Monoclinic LiMg2Sn from first principles

The starting structure is that of MgSn (C2/m), with half of the Sn replaced by Li in one ordered arrangement.

Method
LDA: plane-wave DFT (VASP), gave the structure
PET-OMat-S: machine-learned potential, relaxed for itself

Computing times, on virtual CPUs of a shared server
Method | k-points | One run
LDA (VASP) | 12×12×8 | 2.9 min on 1 CPU
PET-OMat-S | n/a | under 1 s on 1 CPU
One run is the wall time to compute the 4-atom cell from scratch, at fixed geometry with those k-points, plus any analysis of its bands, orbitals and charges, which differs between methods.

The density of states is a broadened average over interpolated bands, and can be 20% or more from the value at the Fermi level itself. The Fermi velocity is from interpolated bands, which at times puts it 10 to 20% too low.

Structure
{"space_group": "Cm (No. 8)", "abc_angstrom": [10.888, 3.334, 5.143], "angles": [90, 117.57, 90], "sites": [["Li", "2a", 0.868, 0, 0.0476], ["Mg", "2a", 0.6217, 0, 0.4347], ["Mg", "2a", 0.3791, 0, 0.5678], ["Sn", "2a", 0.1313, 0, 0.9499]]}

Stability
At 0 K, PET-OMat-S finds no imaginary vibration in a supercell of 32 atoms.

Properties
Property | Method and value
Formation energy (eV/atom) | LDA gives −0.175, PET-OMat-S gives −0.131
Volume per atom (Å³) | LDA gives 20.68, PET-OMat-S gives 22.17
Bulk modulus (GPa) | PET-OMat-S gives 32
Density of states at E_F (states/eV per atom) | LDA gives 0.33
Mean Fermi velocity (10⁵ m/s) | LDA gives 9.0

It has no band gap in LDA.